Relaxed structures: TiPtNiCd

Superlattices of TiPtNiCd and ZrPtNiCd were built with (001) interfaces. Each has n planes of Ti and then n of Zr, and n was varied. Each stands free: its atoms and lattice relaxed, so the two kinds of layer share one in-plane lattice. The two pure crystals are given unstrained, in the same structure.

TiPtNiCd (I-4m2), relaxed in PBEsol (VASP):
{"group": "I-4m2", "cell": {"a": 3.975, "c": 7.455}, "sites": [["Cd", "2b", 0, 0, 0.5], ["Ni", "2d", 0, 0.5, 0.75], ["Pt", "2c", 0, 0.5, 0.25], ["Ti", "2a", 0, 0, 0]]}

ZrTiPt2Ni2Cd2 (P-4m2), 2 + 2 superlattice, relaxed in PBEsol (VASP):
{"group": "P-4m2", "cell": {"a": 4.121, "c": 14.595}, "sites": [["Cd", "2g", 0, 0.5, 0.1207], ["Cd", "2g", 0, 0.5, 0.6294], ["Ni", "1b", 0.5, 0.5, 0], ["Ni", "1c", 0.5, 0.5, 0.5], ["Ni", "2e", 0, 0, 0.2418], ["Pt", "1a", 0, 0, 0], ["Pt", "1d", 0, 0, 0.5], ["Pt", "2f", 0.5, 0.5, 0.2423], ["Ti", "2g", 0, 0.5, 0.8785], ["Zr", "2g", 0, 0.5, 0.3714]]}
